Computed properties of PdIn2SnO6 (R3)

PdIn2SnO6 was derived from NiIn2SnO6 (R3) by replacing Ni by Pd.

Method
The geometry is from r2SCAN (our DFT code, 500 eV cutoff) under symmetry constraints. Values from the hybrid HSE06 (our DFT code), PBEsol (our DFT code) and the machine-learned potential SevenNet-l3i5 follow a separate relaxation.

Computing times, on virtual CPUs of a shared AMD EPYC server
Method | k-points | One run
r2SCAN (our DFT code) | 7×7×7 | 1.8 min on 1 CPU
PBEsol (our DFT code) | 7×7×7 | 60 s on 1 CPU
r2SCAN+rVV10 (our DFT code) | 7×7×7 | 65 s on 1 CPU
HSE06 (our DFT code) | 7×7×7 | 94 s on 6 CPUs
SevenNet-l3i5 | n/a | under 1 s on 1 CPU
PBEsol+DMFT (w2dynamics) | 8×8×8 | not given
One run is the wall time to compute the 10-atom cell from scratch, at fixed geometry with those k-points, plus any analysis of its bands, orbitals and charges, which differs between methods. DMFT's k-points and times are for primitive cells, which can have fewer atoms, and one run covers its bands and all the iterations of its loop.

HSE06 tends to make a metal's bands too wide and its moments too large, so a GGA is often nearer to measurement. The density of states is a broadened average over interpolated bands, and can be 20% or more from the value at the Fermi level itself.

Structure
The crystal is trigonal, R3 (No. 146, hexagonal axes), with a = 5.474 Å, c = 14.569 Å. Its sites are O 9b (0.3319, 0.3773, 0.2654), 9b (0.0155, 0.3172, 0.1041); Pd 3a (0, 0, 0.0003); In 3a (0, 0, 0.2094), 3a (0, 0, 0.7105); Sn 3a (0, 0, 0.5016).

Stability
At 0 K, SevenNet-l3i5 finds almost no stiffness against one strain.

Properties
Formation energy (eV/atom): r2SCAN gives −1.385, HSE06 gives −1.143, PBEsol gives −1.250
Volume per atom (Å³): r2SCAN gives 12.60, HSE06 gives 12.52, PBEsol gives 12.56, SevenNet-l3i5 gives 13.10
Density of states at E_F (states/eV per atom): r2SCAN gives 0.71, HSE06 gives 0.53, PBEsol gives 0.56

It has no band gap in r2SCAN, and the states at the Fermi level are mainly Pd d and O p. It has none in HSE06 either. The hybrid HSE12 in our DFT code has no result, as its electronic state failed the program's own checks. The hybrid HSE06 in the program VASP has no result, as it failed a test of convergence. Dynamical mean-field theory (PBEsol+DMFT in w2dynamics; U = 5.2 eV and J = 0.7 eV on Pd d; a static U of 8 eV on O p) describes the paramagnet at 600 K. Such results depend on U and J, and a gap is typically 0.6 eV off. The paramagnet is an insulator, whose gap is set by a wide band with few states. It has a gap of about 1.5 eV and unscreened d moments of up to 1.7 μB.